Relaxed structures: Lu3TlC

In Lu3TlC, one C atom in 8 was replaced by Si or Cl. All runs used one cell of 40 atoms, in which the atoms and the lattice relaxed.

Lu3TlC (Pm-3m), relaxed in r2SCAN:
{"group": "Pm-3m", "cell": {"a": 4.75}, "sites": [["C", "1b", 0.5, 0.5, 0.5], ["Lu", "3c", 0, 0.5, 0.5], ["Tl", "1a", 0, 0, 0]]}

Lu3TlC (Pm-3m), relaxed in HSE06:
{"group": "Pm-3m", "cell": {"a": 4.779}, "sites": [["C", "1b", 0.5, 0.5, 0.5], ["Lu", "3c", 0, 0.5, 0.5], ["Tl", "1a", 0, 0, 0]]}

Si substituting for C in Lu3TlC (Pm-3m), 1 in 8, relaxed in r2SCAN:
{"group": "Pm-3m", "cell": {"a": 9.61}, "sites": [["C", "1b", 0.5, 0.5, 0.5], ["C", "3c", 0, 0.5, 0.5], ["C", "3d", 0, 0, 0.5], ["Lu", "6e", 0, 0, 0.2654], ["Lu", "6f", 0.2509, 0.5, 0.5], ["Lu", "12h", 0, 0.2523, 0.5], ["Si", "1a", 0, 0, 0], ["Tl", "8g", 0.2507, 0.2507, 0.2507]]}

Si substituting for C in Lu3TlC (Pm-3m), 1 in 8, relaxed in PBEsol:
{"group": "Pm-3m", "cell": {"a": 9.534}, "sites": [["C", "1b", 0.5, 0.5, 0.5], ["C", "3c", 0, 0.5, 0.5], ["C", "3d", 0, 0, 0.5], ["Lu", "6e", 0, 0, 0.2656], ["Lu", "6f", 0.2507, 0.5, 0.5], ["Lu", "12h", 0, 0.2522, 0.5], ["Si", "1a", 0, 0, 0], ["Tl", "8g", 0.2504, 0.2504, 0.2504]]}

Si substituting for C in Lu3TlC (Pm-3m), 1 in 8, relaxed in HSE06:
{"group": "Pm-3m", "cell": {"a": 9.672}, "sites": [["C", "1b", 0.5, 0.5, 0.5], ["C", "3c", 0, 0.5, 0.5], ["C", "3d", 0, 0, 0.5], ["Lu", "6e", 0, 0, 0.2655], ["Lu", "6f", 0.251, 0.5, 0.5], ["Lu", "12h", 0, 0.2524, 0.5], ["Si", "1a", 0, 0, 0], ["Tl", "8g", 0.2508, 0.2508, 0.2508]]}

Cl substituting for C in Lu3TlC (Pm-3m), 1 in 8, relaxed in r2SCAN:
{"group": "Pm-3m", "cell": {"a": 9.552}, "sites": [["C", "1b", 0.5, 0.5, 0.5], ["C", "3c", 0, 0.5, 0.5], ["C", "3d", 0, 0, 0.5], ["Cl", "1a", 0, 0, 0], ["Lu", "6e", 0, 0, 0.2661], ["Lu", "6f", 0.2501, 0.5, 0.5], ["Lu", "12h", 0, 0.252, 0.5], ["Tl", "8g", 0.2488, 0.2488, 0.2488]]}

Cl substituting for C in Lu3TlC (Pm-3m), 1 in 8, relaxed in PBEsol:
{"group": "Pm-3m", "cell": {"a": 9.473}, "sites": [["C", "1b", 0.5, 0.5, 0.5], ["C", "3c", 0, 0.5, 0.5], ["C", "3d", 0, 0, 0.5], ["Cl", "1a", 0, 0, 0], ["Lu", "6e", 0, 0, 0.2652], ["Lu", "6f", 0.25, 0.5, 0.5], ["Lu", "12h", 0, 0.2518, 0.5], ["Tl", "8g", 0.2487, 0.2487, 0.2487]]}

Cl substituting for C in Lu3TlC (Pm-3m), 1 in 8, relaxed in HSE06:
{"group": "Pm-3m", "cell": {"a": 9.613}, "sites": [["C", "1b", 0.5, 0.5, 0.5], ["C", "3c", 0, 0.5, 0.5], ["C", "3d", 0, 0, 0.5], ["Cl", "1a", 0, 0, 0], ["Lu", "6e", 0, 0, 0.2662], ["Lu", "6f", 0.25, 0.5, 0.5], ["Lu", "12h", 0, 0.2519, 0.5], ["Tl", "8g", 0.2486, 0.2486, 0.2486]]}
